Relaxed structures: VAu6Cu

In VAu6Cu, one Cu atom in 4 was replaced by Zn, Ag or Pt. All runs used one cell of 32 atoms, in which the atoms and the lattice relaxed.

VAu6Cu (Pmmm), spin-polarized, relaxed in PBEsol:
{"group": "Pmmm", "cell": {"a": 3.996, "b": 4.017, "c": 8.042}, "sites": [["Au", "1f", 0.5, 0.5, 0], ["Au", "1h", 0.5, 0.5, 0.5], ["Au", "2r", 0, 0.5, 0.2522], ["Au", "2s", 0.5, 0, 0.2524], ["Cu", "1c", 0, 0, 0.5], ["V", "1a", 0, 0, 0]]}

Zn substituting for Cu in VAu6Cu (Pmmm), 1 in 4, spin-polarized, relaxed in PBEsol:
{"group": "Cmmm", "cell": {"a": 8.01, "b": 16.075, "c": 8.054}, "sites": [["Au", "8m", 0.25, 0.25, 0.25], ["Au", "8n", 0, 0.1243, 0.2497], ["Au", "8n", 0, 0.3759, 0.249], ["Au", "8o", 0.2487, 0, 0.2487], ["Au", "8p", 0.2496, 0.1242, 0], ["Au", "8q", 0.2488, 0.1241, 0.5], ["Cu", "2a", 0, 0, 0], ["Cu", "2b", 0, 0.5, 0], ["Cu", "2d", 0, 0, 0.5], ["V", "4i", 0, 0.2499, 0], ["V", "4j", 0, 0.2504, 0.5], ["Zn", "2c", 0, 0.5, 0.5]]}

Zn substituting for Cu in VAu6Cu (Pmmm), 1 in 4, spin-polarized, relaxed in r2SCAN:
{"group": "Cmmm", "cell": {"a": 8.09, "b": 16.188, "c": 8.163}, "sites": [["Au", "8m", 0.25, 0.25, 0.2501], ["Au", "8n", 0, 0.1239, 0.25], ["Au", "8n", 0, 0.3766, 0.2495], ["Au", "8o", 0.2482, 0, 0.2479], ["Au", "8p", 0.2498, 0.1238, 0], ["Au", "8q", 0.249, 0.1231, 0.5], ["Cu", "2a", 0, 0, 0], ["Cu", "2b", 0, 0.5, 0], ["Cu", "2d", 0, 0, 0.5], ["V", "4i", 0, 0.25, 0], ["V", "4j", 0, 0.2504, 0.5], ["Zn", "2c", 0, 0.5, 0.5]]}

Ag substituting for Cu in VAu6Cu (Pmmm), 1 in 4, spin-polarized, relaxed in PBEsol:
{"group": "Cmmm", "cell": {"a": 8.003, "b": 16.176, "c": 8.051}, "sites": [["Ag", "2c", 0, 0.5, 0.5], ["Au", "8m", 0.25, 0.25, 0.2498], ["Au", "8n", 0, 0.1248, 0.2496], ["Au", "8n", 0, 0.3749, 0.2466], ["Au", "8o", 0.2456, 0, 0.2458], ["Au", "8p", 0.2493, 0.1245, 0], ["Au", "8q", 0.246, 0.1253, 0.5], ["Cu", "2a", 0, 0, 0], ["Cu", "2b", 0, 0.5, 0], ["Cu", "2d", 0, 0, 0.5], ["V", "4i", 0, 0.2498, 0], ["V", "4j", 0, 0.2514, 0.5]]}

Ag substituting for Cu in VAu6Cu (Pmmm), 1 in 4, spin-polarized, relaxed in r2SCAN:
{"group": "Cmmm", "cell": {"a": 8.127, "b": 16.226, "c": 8.158}, "sites": [["Ag", "2c", 0, 0.5, 0.5], ["Au", "8m", 0.25, 0.25, 0.2499], ["Au", "8n", 0, 0.1241, 0.2493], ["Au", "8n", 0, 0.3755, 0.2455], ["Au", "8o", 0.2459, 0, 0.2463], ["Au", "8p", 0.249, 0.1237, 0], ["Au", "8q", 0.2451, 0.125, 0.5], ["Cu", "2a", 0, 0, 0], ["Cu", "2b", 0, 0.5, 0], ["Cu", "2d", 0, 0, 0.5], ["V", "4i", 0, 0.2497, 0], ["V", "4j", 0, 0.2518, 0.5]]}

Pt substituting for Cu in VAu6Cu (Pmmm), 1 in 4, spin-polarized, relaxed in PBEsol:
{"group": "Cmmm", "cell": {"a": 7.995, "b": 16.208, "c": 8.017}, "sites": [["Au", "8m", 0.25, 0.25, 0.2499], ["Au", "8n", 0, 0.1244, 0.2499], ["Au", "8n", 0, 0.3751, 0.2476], ["Au", "8o", 0.2467, 0, 0.2469], ["Au", "8p", 0.2496, 0.1243, 0], ["Au", "8q", 0.2473, 0.125, 0.5], ["Cu", "2a", 0, 0, 0], ["Cu", "2b", 0, 0.5, 0], ["Cu", "2d", 0, 0, 0.5], ["Pt", "2c", 0, 0.5, 0.5], ["V", "4i", 0, 0.2501, 0], ["V", "4j", 0, 0.2502, 0.5]]}

Pt substituting for Cu in VAu6Cu (Pmmm), 1 in 4, spin-polarized, relaxed in r2SCAN:
32
Lattice="0 8.112 0 8.1304 0 0 0 -4.056 -8.1241" pbc="T T T"
V 0 0 -8.122
V 4.065 0 -8.122
Au 4.065 -2.052 -6.089
Au 0 -2.032 -6.067
Au 2.007 0 -6.083
Au 6.123 0 -6.083
Au 0 2.032 -6.067
Au 4.065 2.052 -6.089
Au 2.031 4.056 -6.068
Au 6.1 4.056 -6.068
Cu 0 0 -4.062
Pt 4.065 0 -4.061
Au 2.011 2.051 -4.062
Au 6.12 2.051 -4.062
Cu 0 4.056 -4.062
Cu 4.065 4.056 -4.062
Au 2.011 6.061 -4.062
Au 6.12 6.061 -4.062
Au 0 2.032 -2.057
Au 2.03 4.056 -2.056
Au 6.1 4.056 -2.056
Au 0 6.08 -2.057
Au 2.006 0 -2.041
Au 6.124 0 -2.041
Au 4.065 2.052 -2.036
Au 4.065 6.06 -2.036
V 0 0 -0.001
V 4.065 0 -0.005
Au 2.031 2.028 0
Au 6.1 2.028 0
Au 2.031 6.084 0
Au 6.1 6.084 0
